Relaxed structures: SrTiO3

Shear strain was applied to SrTiO3 between [001] and [110]. The strain is the decrease of the right angle between them, in hundredths of a radian. Only the atoms relaxed in the strained cells.

SrTiO3 (Pm-3m), relaxed in HSE06 (VASP):
{"group": "Pm-3m", "cell": {"a": 3.898}, "sites": [["O", "3c", 0, 0.5, 0.5], ["Sr", "1a", 0, 0, 0], ["Ti", "1b", 0.5, 0.5, 0.5]]}

SrTiO3 (Pm-3m), relaxed in OFR2 (VASP):
{"group": "Pm-3m", "cell": {"a": 3.899}, "sites": [["O", "3c", 0, 0.5, 0.5], ["Sr", "1a", 0, 0, 0], ["Ti", "1b", 0.5, 0.5, 0.5]]}

SrTiO3 (Pm-3m), relaxed in LAK (VASP):
{"group": "Pm-3m", "cell": {"a": 3.942}, "sites": [["O", "3c", 0, 0.5, 0.5], ["Sr", "1a", 0, 0, 0], ["Ti", "1b", 0.5, 0.5, 0.5]]}

SrTiO3 (Pm-3m), relaxed in vdW-DF-C09 (SIESTA):
{"group": "Pm-3m", "cell": {"a": 3.899}, "sites": [["O", "3c", 0, 0.5, 0.5], ["Sr", "1a", 0, 0, 0], ["Ti", "1b", 0.5, 0.5, 0.5]]}

SrTiO3 (Pm-3m), +1.5% shear strain between [001] and [110], relaxed in HSE06 (VASP):
{"group": "C2/m", "cell": {"a": 5.513, "b": 5.513, "c": 3.898, "beta": 90.86}, "sites": [["O", "2b", 0, 0.5, 0], ["O", "4f", 0.25, 0.25, 0.5], ["Sr", "2a", 0, 0, 0], ["Ti", "2d", 0, 0.5, 0.5]]}

SrTiO3 (Pm-3m), +1.5% shear strain between [001] and [110], relaxed in PBEsol (VASP):
{"group": "C2/m", "cell": {"a": 5.51, "b": 5.51, "c": 3.896, "beta": 90.86}, "sites": [["O", "2b", 0, 0.5, 0], ["O", "4f", 0.25, 0.25, 0.5], ["Sr", "2a", 0, 0, 0], ["Ti", "2d", 0, 0.5, 0.5]]}

SrTiO3 (Pm-3m), +1.5% shear strain between [001] and [110], relaxed in r2SCAN (VASP):
{"group": "C2/m", "cell": {"a": 5.534, "b": 5.534, "c": 3.913, "beta": 90.86}, "sites": [["O", "2b", 0, 0.5, 0], ["O", "4f", 0.25, 0.25, 0.5], ["Sr", "2a", 0, 0, 0], ["Ti", "2d", 0, 0.5, 0.5]]}

SrTiO3 (Pm-3m), +1.5% shear strain between [001] and [110], relaxed in LDA (Quantum ESPRESSO):
{"group": "C2/m", "cell": {"a": 5.454, "b": 5.454, "c": 3.857, "beta": 90.86}, "sites": [["O", "2b", 0, 0.5, 0], ["O", "4f", 0.25, 0.25, 0.5], ["Sr", "2a", 0, 0, 0], ["Ti", "2d", 0, 0.5, 0.5]]}

SrTiO3 (Pm-3m), +1.5% shear strain between [001] and [110], relaxed in OFR2 (VASP):
{"group": "C2/m", "cell": {"a": 5.514, "b": 5.514, "c": 3.899, "beta": 90.86}, "sites": [["O", "2b", 0, 0.5, 0], ["O", "4f", 0.25, 0.25, 0.5], ["Sr", "2a", 0, 0, 0], ["Ti", "2d", 0, 0.5, 0.5]]}

SrTiO3 (Pm-3m), +1.5% shear strain between [001] and [110], relaxed in LAK (VASP):
{"group": "C2/m", "cell": {"a": 5.575, "b": 5.575, "c": 3.942, "beta": 90.86}, "sites": [["O", "2b", 0, 0.5, 0], ["O", "4f", 0.25, 0.25, 0.5], ["Sr", "2a", 0, 0, 0], ["Ti", "2d", 0, 0.5, 0.5]]}

SrTiO3 (Pm-3m), +1.5% shear strain between [001] and [110], relaxed in vdW-DF-C09 (SIESTA):
{"group": "C2/m", "cell": {"a": 5.514, "b": 5.514, "c": 3.899, "beta": 90.86}, "sites": [["O", "2b", 0, 0.5, 0], ["O", "4f", 0.25, 0.25, 0.5], ["Sr", "2a", 0, 0, 0], ["Ti", "2d", 0, 0.5, 0.5]]}

SrTiO3 (Pm-3m), +3% shear strain between [001] and [110], relaxed in HSE06 (VASP):
{"group": "C2/m", "cell": {"a": 5.513, "b": 5.513, "c": 3.898, "beta": 91.72}, "sites": [["O", "2b", 0, 0.5, 0], ["O", "4f", 0.25, 0.25, 0.5], ["Sr", "2a", 0, 0, 0], ["Ti", "2d", 0, 0.5, 0.5]]}

SrTiO3 (Pm-3m), +3% shear strain between [001] and [110], relaxed in PBEsol (VASP):
{"group": "C2/m", "cell": {"a": 5.51, "b": 5.51, "c": 3.896, "beta": 91.72}, "sites": [["O", "2b", 0, 0.5, 0], ["O", "4f", 0.25, 0.25, 0.5], ["Sr", "2a", 0, 0, 0], ["Ti", "2d", 0, 0.5, 0.5]]}

SrTiO3 (Pm-3m), +3% shear strain between [001] and [110], relaxed in r2SCAN (VASP):
{"group": "C2/m", "cell": {"a": 5.535, "b": 5.534, "c": 3.914, "beta": 91.72}, "sites": [["O", "2b", 0, 0.5, 0], ["O", "4f", 0.25, 0.25, 0.5], ["Sr", "2a", 0, 0, 0], ["Ti", "2d", 0, 0.5, 0.5]]}

SrTiO3 (Pm-3m), +3% shear strain between [001] and [110], relaxed in OFR2 (VASP):
{"group": "C2/m", "cell": {"a": 5.515, "b": 5.514, "c": 3.899, "beta": 91.72}, "sites": [["O", "2b", 0, 0.5, 0], ["O", "4f", 0.25, 0.25, 0.5], ["Sr", "2a", 0, 0, 0], ["Ti", "2d", 0, 0.5, 0.5]]}

SrTiO3 (Pm-3m), +3% shear strain between [001] and [110], relaxed in LAK (VASP):
{"group": "C2/m", "cell": {"a": 5.575, "b": 5.575, "c": 3.942, "beta": 91.72}, "sites": [["O", "2b", 0, 0.5, 0], ["O", "4f", 0.25, 0.25, 0.5], ["Sr", "2a", 0, 0, 0], ["Ti", "2d", 0, 0.5, 0.5]]}

SrTiO3 (Pm-3m), +3% shear strain between [001] and [110], relaxed in vdW-DF-C09 (SIESTA):
{"group": "C2/m", "cell": {"a": 5.515, "b": 5.514, "c": 3.9, "beta": 91.72}, "sites": [["O", "2b", 0, 0.5, 0], ["O", "4f", 0.25, 0.25, 0.5], ["Sr", "2a", 0, 0, 0], ["Ti", "2d", 0, 0.5, 0.5]]}

SrTiO3 (Pm-3m), +4.5% shear strain between [001] and [110], relaxed in HSE06 (VASP):
{"group": "C2/m", "cell": {"a": 5.514, "b": 5.513, "c": 3.899, "beta": 92.58}, "sites": [["O", "2b", 0, 0.5, 0], ["O", "4f", 0.25, 0.25, 0.5], ["Sr", "2a", 0, 0, 0], ["Ti", "2d", 0, 0.5, 0.5]]}

SrTiO3 (Pm-3m), +4.5% shear strain between [001] and [110], relaxed in PBEsol (VASP):
{"group": "C2/m", "cell": {"a": 5.511, "b": 5.51, "c": 3.897, "beta": 92.58}, "sites": [["O", "2b", 0, 0.5, 0], ["O", "4f", 0.25, 0.25, 0.5], ["Sr", "2a", 0, 0, 0], ["Ti", "2d", 0, 0.5, 0.5]]}

SrTiO3 (Pm-3m), +4.5% shear strain between [001] and [110], relaxed in r2SCAN (VASP):
{"group": "C2/m", "cell": {"a": 5.536, "b": 5.534, "c": 3.914, "beta": 92.58}, "sites": [["O", "2b", 0, 0.5, 0], ["O", "4f", 0.25, 0.25, 0.5], ["Sr", "2a", 0, 0, 0], ["Ti", "2d", 0, 0.5, 0.5]]}

SrTiO3 (Pm-3m), +4.5% shear strain between [001] and [110], relaxed in LDA (Quantum ESPRESSO):
{"group": "C2/m", "cell": {"a": 5.455, "b": 5.454, "c": 3.858, "beta": 92.58}, "sites": [["O", "2b", 0, 0.5, 0], ["O", "4f", 0.25, 0.25, 0.5], ["Sr", "2a", 0, 0, 0], ["Ti", "2d", 0, 0.5, 0.5]]}

SrTiO3 (Pm-3m), +4.5% shear strain between [001] and [110], relaxed in OFR2 (VASP):
{"group": "C2/m", "cell": {"a": 5.515, "b": 5.514, "c": 3.9, "beta": 92.58}, "sites": [["O", "2b", 0, 0.5, 0], ["O", "4f", 0.25, 0.25, 0.5], ["Sr", "2a", 0, 0, 0], ["Ti", "2d", 0, 0.5, 0.5]]}

SrTiO3 (Pm-3m), +4.5% shear strain between [001] and [110], relaxed in LAK (VASP):
{"group": "C2/m", "cell": {"a": 5.576, "b": 5.575, "c": 3.943, "beta": 92.58}, "sites": [["O", "2b", 0, 0.5, 0], ["O", "4f", 0.25, 0.25, 0.5], ["Sr", "2a", 0, 0, 0], ["Ti", "2d", 0, 0.5, 0.5]]}

SrTiO3 (Pm-3m), +4.5% shear strain between [001] and [110], relaxed in vdW-DF-C09 (SIESTA):
{"group": "C2/m", "cell": {"a": 5.516, "b": 5.514, "c": 3.9, "beta": 92.58}, "sites": [["O", "2b", 0, 0.5, 0], ["O", "4f", 0.25, 0.25, 0.5], ["Sr", "2a", 0, 0, 0], ["Ti", "2d", 0, 0.5, 0.5]]}
